Computed properties of LuZr3N4 (Pm-3m)

This crystal was modelled from YZr3N4 (Pm-3m) by replacing Y by Lu.

The geometry is from PBEsol (our DFT code, 420 eV cutoff) under symmetry constraints. Single-point runs followed with the hybrid HSE06 (our DFT code). Values from the machine-learned potential MACE-MPA-0 follow a separate relaxation.

Computing times, on virtual CPUs of a shared AMD EPYC server
Method | k-points | One run
PBEsol (our DFT code) | 8×8×8 | 10 s on 1 CPU
r2SCAN (our DFT code) | 8×8×8 | 25 s on 1 CPU
OFR2 (VASP) | 8×8×8 | not given
N12-SX (VASP) | 8×8×8 | not given
HSE06 (our DFT code) | 7×7×7 | 32 s on 4 CPUs
MACE-MPA-0 | n/a | under 1 s on 1 CPU
One run is the wall time to compute the 8-atom cell from scratch, at fixed geometry with those k-points, plus any analysis of its bands, orbitals and charges, which differs between methods. N12-SX (VASP) takes its exact exchange from every second k-point along each axis.

The resistivity is only the part that phonons cause in a perfect, ordered crystal, by the Boltzmann equation with harmonic phonons and no thermal expansion. In tests, half of 74 compounds measured 1.1 to 2 times r2SCAN's value, or 1.2 to 2.1 times PBEsol's, in part from their defects. A quarter measured more, carbides often several times as much, and a few about a third less than was computed. HSE06 tends to make a metal's bands too wide and its moments too large, so a GGA is often nearer to measurement. The density of states is a broadened average over interpolated bands, and can be 20% or more from the value at the Fermi level itself.

The crystal is cubic (Pm-3m). Its primitive cell in POSCAR format:
LuZr3N4
1.0
4.579 0 0
0 4.579 0
0 0 4.579
N Lu Zr
4 1 3
Direct
0.5 0.5 0.5
0.5 0 0
0 0.5 0
0 0 0.5
0 0 0
0 0.5 0.5
0.5 0 0.5
0.5 0.5 0

Property | PBEsol | HSE06 | MACE-MPA-0
Formation energy (eV/atom) | −1.942 | n/a | −1.814
Volume per atom (Å³) | 12.00 | n/a | 12.29
Resistivity from phonons at 300 K (mean over directions), in μΩ cm | 12.1 | n/a | n/a
Bulk modulus (GPa) | 251 | n/a | 247
Density of states at E_F (states/eV per atom) | 0.27 | 0.20 | n/a
Shear modulus (GPa) | 165 | n/a | 153

It has no band gap in PBEsol, and the states at the Fermi level are mainly Zr d and N p. It has none in N12-SX or HSE06 either. All-electron PBEsol in the program Elk has no result, as it failed a test of convergence.

At 0 K, PBEsol finds no imaginary vibration in a supercell of 216 atoms, though r2SCAN in our DFT code finds an imaginary vibration in a supercell of 216 atoms, which may only come from too few k-points.